Al2LaZn3 (P6/mmm)

Al2LaZn3 was derived from Mg2LaZn3 (P6/mmm) by replacing Mg by Al.

How was it computed?
The geometry is from r2SCAN (our DFT code, 500 eV cutoff) under symmetry constraints. Values from PBEsol (our DFT code) follow a separate relaxation.

Computing times, on virtual CPUs of a shared AMD EPYC server
Method | k-points | One run
r2SCAN (our DFT code) | 8×8×9 | 29 s on 1 CPU
PBEsol (our DFT code) | 8×8×9 | 18 s on 1 CPU
MS2 (GPAW) | 8×8×9 | not given
r2SCAN-L (VASP) | 8×8×9 | not given
HSE06 (our DFT code) | 7×7×7 | 30 s on 4 CPUs
M06-SX (VASP) | 6×6×8 | not given
One run is the wall time to compute the 6-atom cell from scratch, at fixed geometry with those k-points, plus any analysis of its bands, orbitals and charges, which differs between methods. M06-SX (VASP) takes its exact exchange from every second k-point along each axis.

The plasma energy is the unscreened one, from the bands' slopes on the Fermi surface, which was sampled on a fine grid of its own, and not on the k-mesh. It is not the plasmon's energy, which is shifted by transitions between bands. Among metals that have been measured, Drude fits to optical data mostly come within 10% of such values for simple and noble metals. They are up to about 40% lower for transition metals and their compounds, and lower still for strongly correlated ones. The mean over directions is a root mean square. The product ρλ of resistivity and mean free path follows from the Fermi surface alone, which was sampled on a fine grid of its own, and not on the k-mesh. It assumes one mean free path λ for all electrons, and gives neither ρ nor λ by itself. The smaller it is, the less resistivity a thin film's or wire's surfaces add. As a guide to real films it is rough: among metals that have been measured, fits to resistivity against thickness match it for some, and are larger for most, at times tenfold. The mean over directions is a harmonic one.

Where are the atoms?
The crystal is hexagonal (P6/mmm). Its primitive cell in fractional coordinates:
a, b, c = 5.574, 5.574, 4.143 Å; α, β, γ = 90°, 90°, 120°
Al 0.3333 0.6667 0
Al 0.6667 0.3333 0
Zn 0.5 0 0.5
Zn 0.5 0.5 0.5
Zn 0 0.5 0.5
La 0 0 0

What is known of its stability?
At 0 K, PBEsol in the program VASP finds no imaginary vibration at the zone centre, though the machine-learned potential PET-OMat-S finds it unstable, with imaginary vibration in a supercell of 48 atoms (down to 54i cm⁻¹).

What does the calculation predict?
Method | Formation energy (eV/atom) | Volume per atom (Å³) | Drude plasma energy (mean over directions), in eV | Resistivity times mean free path, ρλ (mean over directions), in 10⁻¹⁶ Ω m²
r2SCAN | −0.297 | 18.58 | 5.27 | 12.8
PBEsol | −0.271 | 18.19 | 5.18 | 12.5

It has no band gap in r2SCAN. It has none in HSE06 or M06-SX either.